Relaxed structures: La4Y2O9

One point defect at a time was put into La4Y2O9: O vacancy (site 9 of 9); La vacancy (site 1 of 4). The perfect cell has 30 atoms. Its lattice was held, and the atoms relaxed.

La4Y2O9 (Cm), relaxed in HSE06:
{"group": "Cm", "cell": {"a": 19.866, "b": 3.851, "c": 6.042, "beta": 90.35}, "sites": [["La", "2a", 0.0583, 0.5, 0.7642], ["La", "2a", 0.2225, 0, 0.7664], ["La", "2a", 0.3858, 0.5, 0.7544], ["La", "2a", 0.4455, 0, 0.2478], ["O", "2a", 0.0058, 0, 0.0123], ["O", "2a", 0.061, 0.5, 0.3483], ["O", "2a", 0.1114, 0, 0.6362], ["O", "2a", 0.1689, 0.5, 0.0032], ["O", "2a", 0.2218, 0, 0.3368], ["O", "2a", 0.2754, 0.5, 0.6299], ["O", "2a", 0.3304, 0, 0.987], ["O", "2a", 0.3833, 0.5, 0.3424], ["O", "2a", 0.4451, 0, 0.645], ["Y", "2a", 0.1116, 0, 0.2652], ["Y", "2a", 0.2732, 0.5, 0.2609]]}

La4Y2O9 (Cm), relaxed in PBEsol:
{"group": "Cm", "cell": {"a": 19.82, "b": 3.837, "c": 5.953, "beta": 90.28}, "sites": [["La", "2a", 0.0582, 0.5, 0.7657], ["La", "2a", 0.2223, 0, 0.7675], ["La", "2a", 0.3859, 0.5, 0.7574], ["La", "2a", 0.4457, 0, 0.2463], ["O", "2a", 0.0057, 0, 0.0113], ["O", "2a", 0.0608, 0.5, 0.3472], ["O", "2a", 0.1115, 0, 0.6361], ["O", "2a", 0.1684, 0.5, 0.0025], ["O", "2a", 0.2218, 0, 0.3359], ["O", "2a", 0.2756, 0.5, 0.631], ["O", "2a", 0.3301, 0, 0.9886], ["O", "2a", 0.3836, 0.5, 0.3421], ["O", "2a", 0.4449, 0, 0.6461], ["Y", "2a", 0.1117, 0, 0.2629], ["Y", "2a", 0.2736, 0.5, 0.2594]]}

La4Y2O9 (Cm), relaxed in r2SCAN:
{"group": "Cm", "cell": {"a": 19.948, "b": 3.864, "c": 6.033, "beta": 90.29}, "sites": [["La", "2a", 0.0582, 0.5, 0.7652], ["La", "2a", 0.2224, 0, 0.767], ["La", "2a", 0.3858, 0.5, 0.7564], ["La", "2a", 0.4456, 0, 0.247], ["O", "2a", 0.006, 0, 0.0117], ["O", "2a", 0.061, 0.5, 0.3471], ["O", "2a", 0.1115, 0, 0.6357], ["O", "2a", 0.1686, 0.5, 0.0038], ["O", "2a", 0.2218, 0, 0.3357], ["O", "2a", 0.2755, 0.5, 0.6301], ["O", "2a", 0.33, 0, 0.9888], ["O", "2a", 0.3834, 0.5, 0.3416], ["O", "2a", 0.4449, 0, 0.6462], ["Y", "2a", 0.1118, 0, 0.2638], ["Y", "2a", 0.2734, 0.5, 0.2599]]}

La4Y2O9 (Cm), relaxed in r2SCAN+D3(BJ)-ATM:
{"group": "Cm", "cell": {"a": 19.899, "b": 3.857, "c": 6.007, "beta": 90.34}, "sites": [["La", "2a", 0.0583, 0.5, 0.7654], ["La", "2a", 0.2224, 0, 0.7669], ["La", "2a", 0.3859, 0.5, 0.7572], ["La", "2a", 0.4456, 0, 0.2464], ["O", "2a", 0.0059, 0, 0.0113], ["O", "2a", 0.0609, 0.5, 0.3467], ["O", "2a", 0.1115, 0, 0.6356], ["O", "2a", 0.1686, 0.5, 0.0042], ["O", "2a", 0.2218, 0, 0.3358], ["O", "2a", 0.2756, 0.5, 0.6304], ["O", "2a", 0.33, 0, 0.99], ["O", "2a", 0.3835, 0.5, 0.3415], ["O", "2a", 0.4449, 0, 0.6466], ["Y", "2a", 0.1118, 0, 0.2629], ["Y", "2a", 0.2734, 0.5, 0.2591]]}

A neutral O vacancy (site 9 of 9) in La4Y2O9 (Cm), 30-atom cell, relaxed in HSE06:
29
Lattice="0.0184 3.851 -6.0422 -0.0184 3.851 6.0422 9.9328 -1.9255 -0.0306" pbc="T T T"
La 5.511 1.933 -4.676
La 2.258 3.803 -4.527
O 7.712 1.934 -3.885
O 4.469 3.872 -3.842
O 8.696 0.012 -2.123
O 5.527 1.928 -2.106
O 2.323 3.831 -2.082
O 8.754 3.837 -2.149
Y 7.705 1.937 -1.629
Y 4.522 3.845 -1.61
La 1.041 1.932 -1.489
La 1.106 5.771 -1.504
O 9.821 1.937 -0.099
O 6.623 3.817 -0.054
O 6.595 0.034 -0.02
O 3.318 5.776 0.094
La 8.784 -0.006 1.397
La 5.575 1.919 1.447
La 8.749 3.856 1.389
La 2.232 3.899 1.519
O 1.117 1.919 2.118
O 7.748 1.917 2.198
O 4.456 3.83 2.193
O 1.036 5.784 2.162
O 5.544 1.924 4.024
O 2.301 3.872 3.965
Y 7.737 1.912 4.436
Y 4.508 3.858 4.426
O 9.764 1.915 5.921

A neutral O vacancy (site 9 of 9) in La4Y2O9 (Cm), 30-atom cell, relaxed in PBEsol:
29
Lattice="0.0147 3.8366 -5.9535 -0.0147 3.8366 5.9535 9.9102 -1.9183 -0.0242" pbc="T T T"
La 5.499 1.925 -4.61
La 2.246 3.785 -4.48
O 7.688 1.927 -3.82
O 4.451 3.86 -3.794
O 8.682 0.011 -2.076
O 5.505 1.921 -2.056
O 8.737 3.823 -2.11
O 2.311 3.811 -2.041
Y 7.685 1.931 -1.588
Y 4.504 3.838 -1.576
La 1.098 5.75 -1.479
La 1.037 1.924 -1.447
O 9.794 1.937 -0.084
O 6.591 0.028 -0.013
O 6.614 3.809 -0.047
O 3.322 5.753 0.077
La 8.765 -0.006 1.372
La 5.566 1.912 1.415
La 8.735 3.842 1.371
La 2.224 3.889 1.479
O 1.124 1.913 2.07
O 1.04 5.761 2.132
O 7.727 1.909 2.169
O 4.441 3.814 2.153
O 2.294 3.863 3.918
O 5.536 1.917 3.964
Y 7.719 1.904 4.389
Y 4.493 3.837 4.372
O 9.753 1.9 5.851

A neutral O vacancy (site 9 of 9) in La4Y2O9 (Cm), 30-atom cell, relaxed in r2SCAN:
29
Lattice="0.0155 3.8637 -6.0328 -0.0155 3.8637 6.0328 9.974 -1.9318 -0.0257" pbc="T T T"
La 5.535 1.939 -4.668
La 2.264 3.815 -4.533
O 7.739 1.94 -3.869
O 4.483 3.886 -3.837
O 8.734 0.011 -2.107
O 5.543 1.934 -2.082
O 2.33 3.842 -2.069
O 8.789 3.851 -2.137
Y 7.734 1.944 -1.614
Y 4.537 3.866 -1.599
La 1.045 1.938 -1.475
La 1.106 5.79 -1.499
O 9.853 1.947 -0.091
O 6.652 3.837 -0.055
O 6.627 0.027 -0.022
O 3.35 5.794 0.074
La 8.82 -0.006 1.393
La 5.6 1.926 1.437
La 8.789 3.869 1.389
La 2.241 3.913 1.505
O 1.126 1.926 2.103
O 7.777 1.923 2.199
O 4.473 3.842 2.189
O 1.047 5.802 2.154
O 5.571 1.93 4.017
O 2.312 3.886 3.968
Y 7.767 1.918 4.44
Y 4.526 3.863 4.428
O 9.808 1.917 5.924

A neutral O vacancy (site 9 of 9) in La4Y2O9 (Cm), 30-atom cell, relaxed in r2SCAN+D3(BJ)-ATM:
29
Lattice="0.018 3.8574 -6.0065 -0.018 3.8574 6.0065 9.9496 -1.9287 -0.0297" pbc="T T T"
La 5.523 1.935 -4.649
La 2.259 3.81 -4.521
O 7.723 1.937 -3.853
O 4.473 3.879 -3.824
O 8.716 0.01 -2.098
O 5.528 1.931 -2.07
O 2.323 3.835 -2.06
O 8.769 3.845 -2.13
Y 7.717 1.941 -1.605
Y 4.526 3.861 -1.589
La 1.046 1.934 -1.464
La 1.105 5.781 -1.491
O 9.827 1.946 -0.093
O 6.635 3.834 -0.06
O 6.611 0.024 -0.029
O 3.347 5.784 0.062
La 8.797 -0.006 1.381
La 5.582 1.923 1.424
La 8.767 3.863 1.379
La 2.235 3.905 1.491
O 1.124 1.924 2.089
O 1.046 5.792 2.142
O 7.756 1.92 2.184
O 4.46 3.836 2.177
O 5.555 1.927 3.995
O 2.304 3.88 3.952
Y 7.745 1.915 4.422
Y 4.513 3.855 4.412
O 9.785 1.912 5.898

A neutral La vacancy (site 1 of 4) in La4Y2O9 (Cm), 30-atom cell, spin-polarized, relaxed in HSE06:
29
Lattice="0.0184 3.851 -6.0422 -0.0184 3.851 6.0422 9.9328 -1.9255 -0.0306" pbc="T T T"
La 2.293 3.855 -4.591
O 4.458 3.885 -3.86
O 7.626 1.757 -3.65
O 5.636 1.952 -2.278
O 8.787 3.753 -2.08
O 2.321 3.926 -2.119
La 1.23 1.926 -1.654
Y 4.533 3.834 -1.633
La 1.117 5.784 -1.514
O 8.809 -0.037 -1.35
Y 7.656 2.015 -1.362
O 6.423 3.795 -0.298
O 9.784 1.669 -0.215
O 3.463 1.943 -0.176
O 6.408 0.173 0.016
O 3.349 5.79 0.065
La 5.46 5.801 1.26
La 2.251 3.875 1.445
La 8.746 -0.018 1.454
La 5.587 2 1.485
O 1.064 1.931 2.117
O 1.213 5.794 2.087
O 4.415 3.919 2.172
O 7.726 1.798 2.298
O 2.323 3.791 3.926
O 5.49 2.001 4.029
Y 7.678 1.759 4.441
Y 4.52 3.962 4.434
O 9.747 2.09 5.759

A neutral La vacancy (site 1 of 4) in La4Y2O9 (Cm), 30-atom cell, spin-polarized, relaxed in PBEsol:
29
Lattice="0.0147 3.8366 -5.9535 -0.0147 3.8366 5.9535 9.9102 -1.9183 -0.0242" pbc="T T T"
La 5.581 1.884 -4.523
La 2.3 3.893 -4.52
O 4.485 3.846 -3.78
O 7.709 1.975 -3.696
O 8.516 0.006 -1.998
O 5.486 1.89 -2.011
O 8.759 3.825 -2.007
O 2.29 3.868 -2.033
La 0.99 1.919 -1.708
Y 4.476 3.864 -1.551
Y 7.67 1.99 -1.492
La 1.039 5.748 -1.314
O 9.798 -1.642 -0.301
O 9.826 1.641 -0.286
O 6.332 3.836 -0.191
O 6.583 0.002 0.041
O 3.514 5.771 -0.031
O 3.414 1.915 0.065
La 8.792 -0.008 1.424
La 5.588 1.961 1.414
La 2.256 3.773 1.432
O 1.243 5.755 1.906
O 1.096 1.914 2.21
O 7.73 1.854 2.246
O 4.422 3.834 2.214
O 5.517 1.955 3.901
O 2.277 3.804 3.94
Y 4.443 3.816 4.438
Y 7.677 1.842 4.452

A neutral La vacancy (site 1 of 4) in La4Y2O9 (Cm), 30-atom cell, spin-polarized, relaxed in r2SCAN:
29
Lattice="0.0155 3.8637 -6.0328 -0.0155 3.8637 6.0328 9.974 -1.9318 -0.0257" pbc="T T T"
La 2.315 3.888 -4.602
O 4.481 3.88 -3.839
O 7.611 1.86 -3.582
O 5.615 1.928 -2.172
O 2.327 3.936 -2.101
O 8.831 3.802 -2.045
La 1.216 1.934 -1.683
Y 4.537 3.88 -1.615
O 8.824 -0.003 -1.463
La 1.109 5.804 -1.464
Y 7.7 2.056 -1.347
O 9.8 -1.719 -0.299
O 6.449 3.84 -0.28
O 9.832 1.662 -0.222
O 3.465 1.928 -0.13
O 6.473 0.082 0.041
O 3.426 5.823 -0.007
La 5.516 5.795 1.286
La 2.258 3.856 1.423
La 8.778 -0.043 1.475
La 5.618 1.985 1.467
O 1.23 5.811 2.015
O 1.076 1.93 2.133
O 4.427 3.903 2.178
O 7.775 1.823 2.277
O 2.32 3.804 3.921
O 5.528 1.991 3.977
Y 7.713 1.8 4.443
Y 4.511 3.9 4.446

A neutral La vacancy (site 1 of 4) in La4Y2O9 (Cm), 30-atom cell, spin-polarized, relaxed in r2SCAN+D3(BJ)-ATM:
29
Lattice="0.018 3.8574 -6.0065 -0.018 3.8574 6.0065 9.9496 -1.9287 -0.0297" pbc="T T T"
La 2.305 3.883 -4.59
O 4.469 3.878 -3.829
O 7.612 1.829 -3.576
O 5.608 1.931 -2.176
O 2.317 3.927 -2.099
O 8.805 3.791 -2.041
La 1.209 1.93 -1.683
Y 4.523 3.873 -1.607
O 8.802 -0.007 -1.442
La 1.105 5.794 -1.45
Y 7.681 2.047 -1.337
O 9.784 -1.725 -0.295
O 6.435 3.834 -0.275
O 9.814 1.664 -0.222
O 3.457 1.933 -0.136
O 6.457 0.091 0.037
O 3.416 5.803 -0.009
La 5.503 5.787 1.278
La 2.249 3.849 1.408
La 8.756 -0.042 1.464
La 5.605 1.989 1.461
O 1.211 5.802 1.989
O 1.071 1.927 2.124
O 4.414 3.902 2.168
O 7.762 1.828 2.265
O 2.312 3.799 3.906
O 5.512 1.991 3.962
Y 7.692 1.794 4.427
Y 4.502 3.904 4.427
